Computed properties of Ba2BiSbO6 (Cm)

Ba2BiSbO6 was modelled from BaBiO3 (C2/m) by making a 2 + 2 superlattice of Bi and Sb (001) planes.

How was it computed?
The geometry is from HSE06 (VASP, 520 eV cutoff) under symmetry constraints. Values from r2SCAN (VASP) and the machine-learned potential SevenNet-0 follow a separate relaxation.

Computing times, on virtual CPUs of a shared Intel Xeon server
Method | k-points | One run
HSE06 (VASP) | 3×3×2 | 60 min on 16 CPUs
r2SCAN (VASP) | 4×4×2 | 4.8 min on 6 CPUs
MVS (VASP) | 4×4×2 | 8.5 min on 2 CPUs
SevenNet-0 | n/a | under 1 s on 1 CPU
One run is the wall time to compute the 20-atom cell from scratch, at fixed geometry with those k-points, plus any analysis of its bands, orbitals and charges, which differs between methods. Semilocal runs correct the energies, forces and stresses of HSE06 (VASP) for a coarse k-mesh, and a single run's time leaves them out.

Spin-orbit coupling is left out of the properties listed below, though the crystal holds Bi and Sb. The HSE06 k-mesh is coarse, which can put its gap about 0.05 eV off.

Where are the atoms?
The crystal is monoclinic (Cm). Its primitive cell in extended XYZ format, in Å:
20
Lattice="5.996 0.0053 0.0254 -2.9855 5.1999 -0.0254 2.962 -1.7131 10.1581" pbc="T T T"
O -1.47 4.323 1.069
O 4.798 0.698 5.837
O 1.193 2.783 3.726
O 7.36 -0.784 9.396
O 0.049 1.721 1.337
O 3.375 3.255 6.668
O 2.786 0.026 3.42
O 5.801 1.981 9.041
O 4.377 2.777 3.42
O 4.186 -0.811 9.041
O 1.544 4.304 1.337
O 1.872 0.656 6.668
Ba 5.969 0.021 3.617
Ba 2.975 1.752 8.996
Ba 2.911 1.79 1.287
Ba 0.052 3.443 6.392
Sb 5.925 0.046 0.073
Sb -0.079 3.519 2.465
Bi 3.061 1.703 5.104
Bi 6.048 -0.025 7.633

What does the calculation predict?
Property | HSE06 | r2SCAN | SevenNet-0
Band gap (eV) | 1.34 | 0.82 | n/a
Formation energy (eV/atom) | −2.040 | −2.236 | −2.042
Volume per atom (Å³) | 15.82 | 15.89 | 16.47
Harmonic-mean electron mass (m_e) | n/a | 0.267 | n/a

In HSE06 the gap is indirect. PBEsol in the program VASP disagrees on the band gap, giving 0.47 eV.

What is known of its stability?
At 0 K, SevenNet-0 finds it unstable against strain.